Relaxed structures: NaBeP

In NaBeP, every Be atom was replaced by Mg or Zn. Each began in the structure of NaBeP, and the atoms and the lattice relaxed within its symmetry.

NaBeP (P-6m2), relaxed in PBEsol (VASP):
{"group": "P-6m2", "cell": {"a": 3.656, "c": 4.449}, "sites": [["Be", "1b", 0, 0, 0.5], ["Na", "1e", "2/3", "1/3", 0], ["P", "1d", "1/3", "2/3", 0.5]]}

NaBeP (P-6m2), relaxed in AM05 (Quantum ESPRESSO):
{"group": "P-6m2", "cell": {"a": 3.665, "c": 4.484}, "sites": [["Be", "1b", 0, 0, 0.5], ["Na", "1e", "2/3", "1/3", 0], ["P", "1d", "1/3", "2/3", 0.5]]}

NaBeP (P-6m2), relaxed in SCAN (GPAW):
{"group": "P-6m2", "cell": {"a": 3.666, "c": 4.457}, "sites": [["Be", "1b", 0, 0, 0.5], ["Na", "1e", "2/3", "1/3", 0], ["P", "1d", "1/3", "2/3", 0.5]]}

NaMgP (P-6m2), unstable to distortion according to a learned potential, relaxed in r2SCAN (VASP):
{"group": "P-6m2", "cell": {"a": 4.255, "c": 4.557}, "sites": [["Mg", "1b", 0, 0, 0.5], ["Na", "1e", "2/3", "1/3", 0], ["P", "1d", "1/3", "2/3", 0.5]]}

NaMgP (P-6m2), unstable to distortion according to a learned potential, relaxed in PBEsol (VASP):
{"group": "P-6m2", "cell": {"a": 4.259, "c": 4.521}, "sites": [["Mg", "1b", 0, 0, 0.5], ["Na", "1e", "2/3", "1/3", 0], ["P", "1d", "1/3", "2/3", 0.5]]}

NaMgP (P-6m2), unstable to distortion according to a learned potential, relaxed in AM05 (Quantum ESPRESSO):
{"group": "P-6m2", "cell": {"a": 4.268, "c": 4.564}, "sites": [["Mg", "1b", 0, 0, 0.5], ["Na", "1e", "2/3", "1/3", 0], ["P", "1d", "1/3", "2/3", 0.5]]}

NaMgP (P-6m2), unstable to distortion according to a learned potential, relaxed in SCAN (GPAW):
{"group": "P-6m2", "cell": {"a": 4.253, "c": 4.551}, "sites": [["Mg", "1b", 0, 0, 0.5], ["Na", "1e", "2/3", "1/3", 0], ["P", "1d", "1/3", "2/3", 0.5]]}

NaZnP (P-6m2), relaxed in AM05 (Quantum ESPRESSO):
{"group": "P-6m2", "cell": {"a": 3.974, "c": 4.503}, "sites": [["Na", "1e", "2/3", "1/3", 0], ["P", "1d", "1/3", "2/3", 0.5], ["Zn", "1b", 0, 0, 0.5]]}

NaZnP (P-6m2), relaxed in SCAN (GPAW):
{"group": "P-6m2", "cell": {"a": 3.978, "c": 4.473}, "sites": [["Na", "1e", "2/3", "1/3", 0], ["P", "1d", "1/3", "2/3", 0.5], ["Zn", "1b", 0, 0, 0.5]]}
